Tetragonal PtAu2Zn from first principles

This crystal was built from NiAu2Zn (I-4m2) by replacing Ni by Pt.

Method
The geometry is from r2SCAN (our DFT code, 500 eV cutoff) under symmetry constraints. Values from the hybrid HSE06 (our DFT code) follow a separate relaxation.

Computing times, on virtual CPUs of a shared AMD EPYC server
Method | k-points | One run
r2SCAN (our DFT code) | 12×12×12 | 66 s on 1 CPU
r2SCAN+rVV10 (VASP) | 12×12×12 | not given
HSE06 (our DFT code) | 10×10×10 | 43 s on 8 CPUs
HSEsol (our DFT code) | 10×10×10 | 45 s on 8 CPUs
One run is the wall time to compute the 4-atom cell from scratch, at fixed geometry with those k-points, plus any analysis of its bands, orbitals and charges, which differs between methods.

The plasma energy is the unscreened one, from the bands' slopes on the Fermi surface, which was sampled on a fine grid of its own, and not on the k-mesh. It is not the plasmon's energy, which is shifted by transitions between bands. Among metals that have been measured, Drude fits to optical data mostly come within 10% of such values for simple and noble metals. They are up to about 40% lower for transition metals and their compounds, and lower still for strongly correlated ones. The mean over directions is a root mean square. Spin-orbit coupling can matter with Au and Pt: in tests on metals with 5d elements, it lowered the plasma energy by 5% typically and 17% at most. The product ρλ of resistivity and mean free path follows from the Fermi surface alone, which was sampled on a fine grid of its own, and not on the k-mesh. It assumes one mean free path λ for all electrons, and gives neither ρ nor λ by itself. The smaller it is, the less resistivity a thin film's or wire's surfaces add. As a guide to real films it is rough: among metals that have been measured, fits to resistivity against thickness match it for some, and are larger for most, at times tenfold. The mean over directions is a harmonic one, and can be far from the value in any one direction: here the values in the basal plane and along c differ by a factor of up to 1.9. Spin-orbit coupling can matter with Au and Pt: in tests on W and Pt, it raised ρλ by 10 to 25%. HSE06 tends to make a metal's bands too wide and its moments too large, so a GGA is often nearer to measurement.

Properties
Property | r2SCAN | HSE06
Formation energy (eV/atom) | −0.209 | −0.260
Volume per atom (Å³) | 15.97 | 16.05
Drude plasma energy (mean over directions), in eV | 6.98 | n/a
Resistivity times mean free path, ρλ (mean over directions), in 10⁻¹⁶ Ω m² | 11.5 | n/a

It has no band gap in r2SCAN. It has none in HSE06 or HSEsol either.

Stability
At 0 K, r2SCAN finds no imaginary vibration at the zone centre, though PBEsol in our DFT code finds an imaginary vibration in a supercell of 500 atoms, which may only come from too few k-points.

Structure
data_PtAu2Zn
_symmetry_space_group_name_H-M 'I-4m2'
_symmetry_Int_Tables_number 119
_cell_length_a 4.027
_cell_length_b 4.027
_cell_length_c 7.878
_cell_angle_alpha 90
_cell_angle_beta 90
_cell_angle_gamma 90
loop_
_atom_site_label
_atom_site_fract_x
_atom_site_fract_y
_atom_site_fract_z
Pt1 0 0 0
Zn1 0 0.5 0.25
Au1 0 0 0.5
Au2 0.5 0 0.25